Relaxed structures: W3MoSe8

In W3MoSe8, one W atom in 6 (site 2 of 2) was replaced by V, Cr or In. All runs used one cell of 24 atoms, in which the atoms and the lattice relaxed.

W3MoSe8 (Imm2), relaxed in rVV10:
{"group": "Imm2", "cell": {"a": 3.353, "b": 26.33, "c": 5.809}, "sites": [["Mo", "2b", 0, 0.5, 0.6678], ["Se", "4d", 0, 0.0643, 0.3334], ["Se", "4d", 0, 0.1856, 0.6666], ["Se", "4d", 0, 0.3144, 0.6666], ["Se", "4d", 0, 0.4358, 0.3333], ["W", "2a", 0, 0, 0.6654], ["W", "4d", 0, 0.25, 0.3333]]}

V substituting for W (site 2 of 2) in W3MoSe8 (Imm2), 1 in 6, spin-polarized, relaxed in rVV10:
24
Lattice="-6.7217 -0.0001 0 -3.3608 -0.0002 5.8216 -1.6803 13.0447 -2.9111" pbc="T T T"
Se -6.721 11.356 -1.942
Se -3.36 11.354 -1.94
Se -5.07 4.866 -0.986
Se -1.652 4.866 -0.986
Se -5.07 8.179 -0.987
Se -1.652 8.179 -0.987
Se -5.039 1.691 0.968
Se -1.681 1.69 0.968
W -8.402 6.523 0.971
W -5.042 6.523 0.971
Se -8.403 11.358 0.968
Se -5.039 11.357 0.969
Mo -6.721 0.001 1.933
Mo -3.36 -0.001 1.933
Se -6.722 4.833 1.941
Se -6.722 8.212 1.941
W -6.721 13.042 1.947
Se -3.361 4.866 1.974
Se -3.361 8.179 1.974
Se -6.721 1.686 3.883
Se -3.361 1.684 3.881
V -10.083 6.522 3.881
W -6.722 6.522 3.881
W -8.402 -0.001 4.858

Cr substituting for W (site 2 of 2) in W3MoSe8 (Imm2), 1 in 6, relaxed in rVV10 (doubtful):
24
Lattice="-6.6899 -0.0007 0.0001 -3.345 -0.0004 5.794 -1.671 13.1257 -2.8972" pbc="T T T"
Se -6.69 11.432 -1.933
Se -3.343 11.429 -1.931
Se -5.061 4.912 -0.99
Se -1.624 4.912 -0.99
Se -5.062 8.213 -0.991
Se -1.625 8.213 -0.991
Se -5.017 1.697 0.962
Se -1.676 1.696 0.962
W -8.358 6.563 0.969
W -5.018 6.563 0.969
Se -8.363 11.431 0.962
Se -5.015 11.43 0.962
Mo -6.691 0.001 1.923
Mo -3.346 -0.001 1.923
Se -6.688 4.863 1.933
Se -6.689 8.264 1.933
W -6.689 13.122 1.936
Se -3.343 4.912 1.986
Se -3.343 8.213 1.987
Se -6.691 1.692 3.863
Se -3.347 1.69 3.861
Cr -10.033 6.562 3.865
W -6.688 6.563 3.862
W -8.363 -0.001 4.833

In substituting for W (site 2 of 2) in W3MoSe8 (Imm2), 1 in 6, spin-polarized, relaxed in rVV10:
24
Lattice="-6.8627 0.0025 0.0017 -3.4328 0.0044 5.9427 -1.7216 13.0218 -2.961" pbc="T T T"
Se -6.867 11.356 -1.973
Se -3.437 11.357 -1.975
Mo -8.583 13.022 -0.988
Se -5.063 4.774 -0.933
Se -1.813 4.77 -0.93
Se -5.063 8.251 -0.935
Se -1.813 8.252 -0.932
Se -5.147 1.668 0.988
Se -1.712 1.668 0.988
W -8.621 6.515 0.975
W -5.111 6.514 0.974
Se -8.583 11.365 1.006
Se -5.154 11.364 1.004
Se -3.435 4.775 1.887
Se -3.435 8.251 1.886
Mo -3.43 0.003 1.972
Se -6.866 4.885 1.987
Se -6.866 8.145 1.986
Se -6.863 1.667 3.961
Se -3.43 1.668 3.962
In -10.305 6.517 3.973
W -6.868 6.515 4.013
W -8.578 0.006 4.961
W -5.147 0.009 4.96
